Relaxed structures: InAlO3

In InAlO3, every Al atom was replaced by Sc or Ga. Each began in the structure of InAlO3, and the atoms and the lattice relaxed within its symmetry.

InGaO3 (C2/m), held on the lattice of InAlO3, relaxed in PBEsol (VASP):
{"group": "C2/m", "cell": {"a": 11.203, "b": 3.055, "c": 6.573, "beta": 104.17}, "sites": [["Ga", "4i", 0.1586, 0.5, 0.3446], ["In", "4i", 0.1261, 0, 0.8337], ["O", "4i", 0.0031, 0.5, 0.795], ["O", "4i", 0.1582, 0, 0.5272], ["O", "4i", 0.2125, 0, 0.1573]]}
